Hexagonal BaPdO3 from first principles

The starting structure is a calculated one from the Open Quantum Materials Database.

Method
r2SCAN: meta-GGA DFT (our DFT code), gave the structure
HSE06: hybrid DFT (our DFT code), at the r2SCAN geometry
PBEsol: plane-wave DFT (our DFT code), relaxed for itself
PBE0+SOC: hybrid DFT (our DFT code), at the r2SCAN geometry

Computing times, on virtual CPUs of a shared AMD EPYC server
Method | k-points | One run
r2SCAN (our DFT code) | 5×5×5 | 29 s on 1 CPU
r2SCAN (VASP) | 5×5×5 | not given
PBEsol (our DFT code) | 5×5×5 | 13 s on 1 CPU
revTPSS (VASP) | 5×5×5 | not given
HSE06 (our DFT code) | 3×3×3 | 36 s on 1 CPU
PBE0+SOC (our DFT code) | 3×3×3 | 2.1 min on 2 CPUs
PBEsol+DMFT (w2dynamics) | 6×8×8 | not given
One run is the wall time to compute the 10-atom cell from scratch, at fixed geometry with those k-points, plus any analysis of its bands, orbitals and charges, which differs between methods. DMFT's k-points and times are for primitive cells, which can have fewer atoms, and one run covers its bands and all the iterations of its loop.

A machine-learned potential finds that this structure, once disturbed, distorts and gains at least 31 meV per atom. PBE0 is a global hybrid on PBE. PBE0 typically makes a semiconductor's gap 0.5 eV too wide.

Structure
data_BaPdO3
_symmetry_space_group_name_H-M 'P63/mmc'
_symmetry_Int_Tables_number 194
_cell_length_a 5.703
_cell_length_b 5.703
_cell_length_c 5.258
_cell_angle_alpha 90
_cell_angle_beta 90
_cell_angle_gamma 120
loop_
_atom_site_label
_atom_site_fract_x
_atom_site_fract_y
_atom_site_fract_z
O1 0.3088 0.1544 0.25
Pd1 0 0 0
Ba1 0.3333 0.6667 0.25

Stability
At 0 K, PBEsol finds it unstable against strain.

Properties
Property | Method and value
Band gap (eV) | r2SCAN gives 1.79, HSE06 gives 3.16, PBEsol gives 1.38, PBE0+SOC gives 3.91
Formation energy (eV/atom) | r2SCAN gives −1.642, PBEsol gives −1.541
Volume per atom (Å³) | r2SCAN gives 14.81, PBEsol gives 14.47
Harmonic-mean electron mass (m_e) | r2SCAN gives 1.060, PBEsol gives 0.960
Harmonic-mean hole mass (m_e) | r2SCAN gives 2.93, PBEsol gives 2.91
Highest TO phonon at Γ (cm⁻¹) | PBEsol gives 594

In r2SCAN the gap is indirect; the valence edge is mainly O p and Pd d; the conduction edge is mainly O p and Pd d. Dynamical mean-field theory (PBEsol+DMFT in w2dynamics; U = 5.2 eV and J = 0.7 eV on Pd d; a static U of 8 eV on O p) describes the paramagnet at 600 K. Such results depend on U and J, and a gap is typically 0.6 eV off. The paramagnet is an insulator, whose states are 46% Pd d just below the gap and 48% just above. It has a gap of about 2.6 eV and no large unscreened d moment.